Relaxed structures: Hf2NbN3

Films of Hf2NbN3 with (10-10) faces were cut to different thicknesses. Each has the bulk's composition, and bare surfaces. Indices refer to the conventional cell of the ordered crystal (P-3m1). On the cubic axes of the simpler crystal in which Hf and Nb aren't told apart, (10-10) is of the type {211}. The in-plane lattice was held at the bulk's, and all atoms relaxed.

The (10-10) surface of Hf2NbN3 (P-3m1), 5.5 Å film, relaxed in PBE (VASP):
12
Lattice="3.1881 0 0 0 7.7561 0 0 0 17.6017" pbc="T T F"
N 0 0.998 6.661
Hf 0 5.272 6.685
Nb 1.594 0.156 7.429
N 1.594 3.975 7.413
Hf 0 2.607 8.173
N 0 6.427 8.381
N 1.594 1.33 9.221
Hf 1.594 5.149 9.429
N 0 3.781 10.189
Nb 0 7.6 10.173
Hf 1.594 2.484 10.917
N 1.594 6.758 10.94

The (10-10) surface of Hf2NbN3 (P-3m1), 8.3 Å film, relaxed in PBE (VASP):
18
Lattice="3.1881 0 0 0 7.7561 0 0 0 20.3628" pbc="T T F"
N 0 1.065 6.72
Hf 0 5.253 6.679
Nb 1.594 0.125 7.401
N 1.594 3.94 7.412
Hf 0 2.614 8.244
N 0 6.453 8.368
N 1.594 1.311 9.201
Hf 1.594 5.221 9.339
Nb 0 0 10.181
N 0 3.878 10.181
Hf 1.594 2.535 11.024
N 1.594 6.445 11.161
N 0 1.303 11.995
Hf 0 5.142 12.119
N 1.594 3.816 12.951
Nb 1.594 7.631 12.962
N 0 6.691 13.643
Hf 0 2.503 13.684

The (10-10) surface of Hf2NbN3 (P-3m1), 11.0 Å film, relaxed in PBE (VASP):
24
Lattice="3.1881 0 0 0 7.7561 0 0 0 23.1238" pbc="T T F"
Hf 0 5.222 6.64
N 0 1.067 6.732
Nb 1.594 0.116 7.426
N 1.594 3.916 7.408
Hf 0 2.597 8.243
N 0 6.406 8.304
N 1.594 1.313 9.248
Hf 1.594 5.212 9.316
Nb 0 7.681 10.085
N 0 3.861 10.176
Hf 1.594 2.521 11.105
N 1.594 6.506 11.163
N 0 1.25 11.961
Hf 0 5.235 12.019
N 1.594 3.895 12.947
Nb 1.594 0.075 13.039
Hf 0 2.545 13.808
N 0 6.444 13.876
N 1.594 1.35 14.82
Hf 1.594 5.16 14.881
N 0 3.84 15.716
Nb 0 7.64 15.698
N 1.594 6.69 16.392
Hf 1.594 2.535 16.484
